Relaxed structures from a DFT study of interstitial B in HfO2 (P42/nmc)

They can include metastable forms and reference structures, such as a clean host or a free molecule. Learned potentials proposed many of the starting structures, and made any amorphous part.

A periodic cell (BHf20O40, charge +3), relaxed in HSE06:
61
Lattice="3.5764 7.1528 -5.2019 3.5764 7.1528 5.2019 7.1528 -3.5764 -5.2019" pbc="T T T"
O 9.793 2.655 -8.008
O 8.051 4.506 -7.585
Hf 6.222 4.448 -6.543
Hf 9.81 4.508 -6.452
O 6.274 6.169 -5.587
O 6.226 2.69 -5.409
O 9.869 2.682 -5.412
O 9.703 6.39 -5.414
O 13.618 10.035 -5.378
O 8.018 0.941 -4.986
O 8.082 4.435 -4.989
O 11.711 8.148 -5.008
O 4.421 4.45 -4.941
O 5.016 8.046 -4.687
O 7.505 8.055 -4.687
Hf 8.049 2.691 -3.978
Hf 7.964 -0.798 -3.933
Hf 4.543 2.627 -3.913
Hf 4.378 6.179 -3.859
Hf 8.133 6.173 -3.932
Hf 11.688 6.341 -3.883
B 6.26 8.049 -3.897
Hf 8.136 9.925 -3.863
Hf 11.62 9.847 -3.816
O 6.264 6.804 -3.107
O 6.255 9.294 -3.106
O 6.236 -0.843 -2.852
O 2.749 2.716 -2.926
O 9.863 6.211 -2.855
O 6.348 2.595 -2.788
O 9.743 2.775 -2.784
O 9.873 9.871 -2.806
O 8.239 0.689 -2.411
O 4.594 4.605 -2.38
O 7.854 4.674 -2.418
O 11.618 8.017 -2.383
O 7.921 11.49 -2.379
O 4.501 0.872 -2.262
O 4.377 8.036 -2.21
O 8.142 8.057 -2.208
Hf 6.403 0.847 -1.456
Hf 9.692 4.529 -1.457
Hf 2.682 0.898 -1.364
Hf 2.713 4.501 -1.34
Hf 9.863 8.016 -1.25
Hf 6.261 8.053 -1.227
Hf 6.206 4.335 -1.135
Hf 6.311 11.776 -1.136
O 2.674 2.78 -0.381
O 6.226 6.236 -0.332
O 6.268 9.872 -0.334
O 6.055 2.498 -0.179
O 9.97 6.14 -0.212
O 7.955 4.39 0.195
O 4.519 4.5 0.263
O 8.069 7.987 0.333
O 4.433 8.123 0.335
Hf 7.987 6.194 1.328
Hf 4.397 6.329 1.284
O 6.19 6.23 2.276
O 4.442 8.065 2.946

A periodic cell (BHf20O40, charge +3), relaxed in DD-RSH-CAM:
61
Lattice="3.5764 7.1528 -5.2019 3.5764 7.1528 5.2019 7.1528 -3.5764 -5.2019" pbc="T T T"
O 9.793 2.65 -8.013
O 8.054 4.506 -7.581
Hf 6.223 4.449 -6.547
Hf 9.811 4.507 -6.449
O 6.274 6.166 -5.59
O 6.227 2.693 -5.413
O 9.868 2.68 -5.417
O 9.699 6.392 -5.416
O 13.616 10.032 -5.382
O 8.013 0.94 -4.98
O 8.087 4.436 -4.983
O 11.715 8.145 -5.001
O 4.417 4.451 -4.938
O 5.023 8.047 -4.681
O 7.498 8.054 -4.681
Hf 8.05 2.69 -3.978
Hf 7.964 -0.799 -3.931
Hf 4.541 2.628 -3.917
Hf 4.379 6.18 -3.86
Hf 8.133 6.173 -3.931
Hf 11.686 6.339 -3.879
B 6.26 8.049 -3.897
Hf 8.136 9.924 -3.864
Hf 11.62 9.847 -3.816
O 6.263 6.811 -3.113
O 6.256 9.287 -3.112
O 6.236 -0.838 -2.855
O 2.748 2.719 -2.929
O 9.861 6.207 -2.858
O 6.345 2.591 -2.795
O 9.746 2.779 -2.791
O 9.873 9.877 -2.812
O 8.235 0.691 -2.406
O 4.595 4.609 -2.377
O 7.857 4.673 -2.413
O 11.616 8.018 -2.379
O 7.92 11.486 -2.376
O 4.496 0.87 -2.26
O 4.375 8.037 -2.207
O 8.144 8.057 -2.205
Hf 6.396 0.848 -1.458
Hf 9.698 4.528 -1.46
Hf 2.682 0.897 -1.359
Hf 2.712 4.5 -1.343
Hf 9.862 8.017 -1.246
Hf 6.261 8.053 -1.233
Hf 6.207 4.341 -1.133
Hf 6.31 11.769 -1.134
O 2.675 2.782 -0.384
O 6.223 6.24 -0.335
O 6.27 9.868 -0.337
O 6.056 2.501 -0.183
O 9.975 6.139 -0.215
O 7.95 4.392 0.203
O 4.523 4.499 0.266
O 8.073 7.986 0.337
O 4.43 8.123 0.338
Hf 7.988 6.196 1.333
Hf 4.399 6.328 1.279
O 6.19 6.227 2.273
O 4.446 8.068 2.949
